Computed properties of Mg5CdGa2 (Amm2)

Mg5CdGa2 was built from Mg3Ga (Cmcm) by replacing 16.7% of the Mg by Cd in an ordered pattern.

How was it computed?
We optimised the atoms and lattice with plane-wave PBEsol in VASP, keeping the symmetry. For comparison we relaxed it with the machine-learned potential PET-OMat-S and r2SCAN (VASP).

Computing times, on virtual CPUs of a shared AMD EPYC server
Method | k-points | One run
PBEsol (VASP) | 12×12×4 | 4.6 min on 1 CPU
r2SCAN (VASP) | 12×12×4 | 3.8 min on 4 CPUs
PET-OMat-S | n/a | under 1 s on 1 CPU
One run is the wall time to compute the 8-atom cell from scratch, at fixed geometry with those k-points, plus any analysis of its bands, orbitals and charges, which differs between methods.

The density of states is a broadened average over interpolated bands, and can be 20% or more from the value at the Fermi level itself.

Where are the atoms?
The crystal is orthorhombic (Amm2). Its primitive cell in extended XYZ format, in Å:
8
Lattice="1.6075 -5.6927 0 1.6075 5.6927 0 0 0 8.8268" pbc="T T T"
Cd 1.608 -5.355 2.207
Mg 1.608 5.312 6.62
Mg 1.608 -1.5 0.331
Mg 1.608 1.527 8.559
Mg 1.608 1.527 4.681
Mg 1.608 -1.5 4.082
Ga 1.608 2.826 2.207
Ga 1.608 -2.838 6.62

What does the calculation predict?
Property | Method and value
Formation energy (eV/atom) | PBEsol gives −0.101, PET-OMat-S gives −0.092, r2SCAN gives −0.093
Volume per atom (Å³) | PBEsol gives 20.19, PET-OMat-S gives 20.94, r2SCAN gives 20.30
Bulk modulus (GPa) | PET-OMat-S gives 43
Density of states within 0.4 eV of E_F (states/eV per atom) | PBEsol gives 0.34, r2SCAN gives 0.29

It has no band gap in PBEsol.

What is known of its stability?
At 0 K, PET-OMat-S finds a vibration that is very soft or unstable.